Relaxed structures: PtS

In PtS, one Pt atom in 16 was replaced by B, Ca or Rh. All runs used one cell of 32 atoms, in which the atoms and the lattice relaxed.

PtS (P42/mmc), relaxed in HISS:
{"group": "P4_2/mmc", "cell": {"a": 3.494, "c": 6.057}, "sites": [["Pt", "2d", 0, 0.5, 0.5], ["S", "2e", 0, 0, 0.25]]}

B substituting for Pt in PtS (P42/mmc), 1 in 16, spin-polarized, relaxed in r2SCAN:
32
Lattice="6.9914 -0.0053 6.0738 0 6.8826 6.0678 0 -6.8932 6.0798" pbc="T T T"
S 0 0.17 1.421
Pt 1.74 0.042 2.997
S 0 -0.032 4.535
S 3.468 -0.006 4.535
S 0 3.465 4.53
S 0 -3.617 4.642
B 0 -5.158 6.073
Pt 0 -1.832 6.067
Pt 3.496 -1.73 6.068
Pt 0 1.719 6.065
Pt 3.406 1.714 6.065
Pt 0 5.27 6.062
S 0 -3.622 7.489
S 3.524 -3.453 7.6
S 0 -0.029 7.599
S 3.467 -0.005 7.599
S 3.468 3.435 7.594
S 0 3.469 7.595
Pt 1.739 -3.502 9.07
Pt 5.251 -3.499 9.139
Pt 1.739 0.04 9.138
Pt 5.251 0.037 9.071
Pt 1.74 3.389 9.133
Pt 5.252 3.386 9.064
S 3.467 -3.46 10.611
S 3.523 -0.011 10.609
S 3.525 3.428 10.605
S 0 0.165 10.719
Pt 3.495 -1.735 12.142
Pt 3.585 1.709 12.139
S 3.524 -0.01 13.672
Pt 5.252 0.035 15.212

B substituting for Pt in PtS (P42/mmc), 1 in 16, spin-polarized, relaxed in PBEsol:
32
Lattice="6.9418 -0.0015 6.0379 0 6.8413 6.0362 0 -6.8442 6.0396" pbc="T T T"
S 0 0.175 1.406
Pt 1.726 0.054 2.98
S 0 -0.029 4.511
S 3.445 0.001 4.508
S 0 3.447 4.51
S 0 -3.598 4.618
B 0 -5.132 6.032
Pt 0 -1.816 6.031
Pt 3.471 -1.713 6.031
Pt 0 1.709 6.03
Pt 3.385 1.709 6.03
Pt 0 5.235 6.029
S 0 -3.6 7.443
S 0 3.448 7.549
S 3.497 -3.426 7.554
S 0 -0.028 7.55
S 3.444 0.001 7.553
S 3.445 3.417 7.552
Pt 1.726 -3.48 9.018
Pt 5.216 0.052 9.018
Pt 5.216 3.363 9.016
Pt 5.216 -3.479 9.082
Pt 1.726 0.054 9.082
Pt 1.726 3.364 9.08
S 3.444 -3.428 10.547
S 3.497 -0.001 10.546
S 3.498 3.414 10.545
S 0 0.174 10.656
Pt 3.471 -1.714 12.069
Pt 3.557 1.707 12.068
S 3.498 0 13.591
Pt 5.216 0.052 15.12

B substituting for Pt in PtS (P42/mmc), 1 in 16, spin-polarized, relaxed in HISS:
32
Lattice="6.9886 -0.0012 6.0167 0 6.8798 6.0153 0 -6.8822 6.018" pbc="T T T"
S 0 0.173 1.406
Pt 1.738 0.043 2.967
S 0 -0.028 4.492
S 3.467 0.001 4.492
S 0 3.466 4.49
S 0 -3.615 4.597
B 0 -5.158 6.01
Pt 0 -1.83 6.009
Pt 3.494 -1.722 6.01
Pt 0 1.719 6.009
Pt 3.419 1.718 6.009
Pt 0 5.269 6.008
S 0 -3.616 7.421
S 3.522 -3.445 7.528
S 0 -0.027 7.527
S 3.466 0.001 7.527
S 3.466 3.436 7.526
S 0 3.466 7.526
Pt 1.738 -3.488 8.984
Pt 5.25 0.042 8.984
Pt 5.251 3.393 8.983
Pt 5.25 -3.487 9.052
Pt 1.738 0.043 9.052
Pt 1.738 3.394 9.05
S 3.466 -3.447 10.508
S 3.522 0 10.508
S 3.522 3.434 10.507
S 0 0.172 10.615
Pt 3.494 -1.723 12.026
Pt 3.57 1.717 12.026
S 3.522 0 13.544
Pt 5.251 0.042 15.068

Ca substituting for Pt in PtS (P42/mmc), 1 in 16, relaxed in r2SCAN:
{"group": "Fmm2", "cell": {"a": 12.301, "b": 14.128, "c": 14.07}, "sites": [["Ca", "4a", 0, 0, 0.0651], ["Pt", "4a", 0, 0, 0.3729], ["Pt", "4a", 0, 0, 0.6256], ["Pt", "4a", 0, 0, 0.8682], ["Pt", "8c", 0, 0.2466, 0.625], ["Pt", "8c", 0, 0.2492, 0.3756], ["Pt", "16e", 0.2474, 0.1303, 0.7515], ["Pt", "16e", 0.248, 0.1289, 0.5005], ["S", "16e", 0.1245, 0.125, 0.6255], ["S", "16e", 0.1248, 0.125, 0.3744], ["S", "16e", 0.1248, 0.1268, 0.8755], ["S", "16e", 0.1315, 0.135, 0.1274]]}

Ca substituting for Pt in PtS (P42/mmc), 1 in 16, relaxed in PBEsol:
{"group": "Fmm2", "cell": {"a": 12.204, "b": 14.006, "c": 14.015}, "sites": [["Ca", "4a", 0, 0, 0.1889], ["Pt", "4a", 0, 0, 0.3852], ["Pt", "4a", 0, 0, 0.624], ["Pt", "4a", 0, 0, 0.877], ["Pt", "8c", 0, 0.2476, 0.6267], ["Pt", "8c", 0, 0.2492, 0.8739], ["Pt", "16e", 0.2477, 0.1317, 0.499], ["Pt", "16e", 0.2486, 0.1282, 0.7501], ["S", "16e", 0.1249, 0.1254, 0.6251], ["S", "16e", 0.125, 0.1269, 0.3754], ["S", "16e", 0.1251, 0.125, 0.8758], ["S", "16e", 0.1312, 0.1337, 0.123]]}

Ca substituting for Pt in PtS (P42/mmc), 1 in 16, relaxed in HSE06:
{"group": "Fmm2", "cell": {"a": 12.198, "b": 14.2, "c": 14.104}, "sites": [["Ca", "4a", 0, 0, 0.0686], ["Pt", "4a", 0, 0, 0.3724], ["Pt", "4a", 0, 0, 0.6252], ["Pt", "4a", 0, 0, 0.8703], ["Pt", "8c", 0, 0.2457, 0.6251], ["Pt", "8c", 0, 0.2493, 0.3752], ["Pt", "16e", 0.2473, 0.1296, 0.7513], ["Pt", "16e", 0.2477, 0.129, 0.5003], ["S", "16e", 0.1244, 0.1245, 0.6253], ["S", "16e", 0.1246, 0.125, 0.3739], ["S", "16e", 0.1246, 0.1265, 0.8759], ["S", "16e", 0.132, 0.1363, 0.127]]}

Ca substituting for Pt in PtS (P42/mmc), 1 in 16, relaxed in HISS:
{"group": "Fmm2", "cell": {"a": 12.203, "b": 14.152, "c": 14.047}, "sites": [["Ca", "4a", 0, 0, 0.071], ["Pt", "4a", 0, 0, 0.3722], ["Pt", "4a", 0, 0, 0.6249], ["Pt", "4a", 0, 0, 0.8711], ["Pt", "8c", 0, 0.2455, 0.6254], ["Pt", "8c", 0, 0.2494, 0.3749], ["Pt", "16e", 0.2472, 0.129, 0.7512], ["Pt", "16e", 0.2475, 0.1291, 0.5001], ["S", "16e", 0.1243, 0.1243, 0.6253], ["S", "16e", 0.1245, 0.125, 0.3737], ["S", "16e", 0.1245, 0.1263, 0.8761], ["S", "16e", 0.1324, 0.1368, 0.1268]]}

Rh substituting for Pt in PtS (P42/mmc), 1 in 16, spin-polarized, relaxed in r2SCAN:
{"group": "Fmmm", "cell": {"a": 12.257, "b": 13.921, "c": 13.99}, "sites": [["Pt", "4a", 0, 0, 0], ["Pt", "8c", 0, 0.25, 0.25], ["Pt", "8h", 0, 0.2462, 0.5], ["Pt", "8i", 0, 0, 0.2503], ["Pt", "32p", 0.2492, 0.1248, 0.1255], ["Rh", "4b", 0, 0, 0.5], ["S", "16n", 0.1244, 0, 0.1253], ["S", "16n", 0.1256, 0, 0.3748], ["S", "32p", 0.1249, 0.2489, 0.3747]]}

Rh substituting for Pt in PtS (P42/mmc), 1 in 16, spin-polarized, relaxed in PBEsol:
{"group": "Fmmm", "cell": {"a": 12.187, "b": 13.814, "c": 13.876}, "sites": [["Pt", "4a", 0, 0, 0], ["Pt", "8c", 0, 0.25, 0.25], ["Pt", "8h", 0, 0.2457, 0.5], ["Pt", "8i", 0, 0, 0.2509], ["Pt", "32p", 0.2494, 0.1247, 0.1256], ["Rh", "4b", 0, 0, 0.5], ["S", "16n", 0.1243, 0, 0.1256], ["S", "16n", 0.1249, 0, 0.376], ["S", "32p", 0.1249, 0.2489, 0.3747]]}

Rh substituting for Pt in PtS (P42/mmc), 1 in 16, spin-polarized, relaxed in HSE06:
{"group": "Fmmm", "cell": {"a": 12.145, "b": 13.981, "c": 14.042}, "sites": [["Pt", "4a", 0, 0, 0], ["Pt", "8c", 0, 0.25, 0.25], ["Pt", "8h", 0, 0.2471, 0.5], ["Pt", "8i", 0, 0, 0.25], ["Pt", "32p", 0.2493, 0.1249, 0.1255], ["Rh", "4b", 0, 0, 0.5], ["S", "16n", 0.1244, 0, 0.1251], ["S", "16n", 0.1258, 0, 0.3743], ["S", "32p", 0.1248, 0.249, 0.3748]]}

Rh substituting for Pt in PtS (P42/mmc), 1 in 16, spin-polarized, relaxed in HISS:
{"group": "Fmmm", "cell": {"a": 12.138, "b": 13.947, "c": 14.0}, "sites": [["Pt", "4a", 0, 0, 0], ["Pt", "8c", 0, 0.25, 0.25], ["Pt", "8h", 0, 0.2479, 0.5], ["Pt", "8i", 0, 0, 0.2497], ["Pt", "32p", 0.2493, 0.125, 0.1255], ["Rh", "4b", 0, 0, 0.5], ["S", "16n", 0.1245, 0, 0.1251], ["S", "16n", 0.1261, 0, 0.3739], ["S", "32p", 0.1248, 0.2492, 0.3749]]}
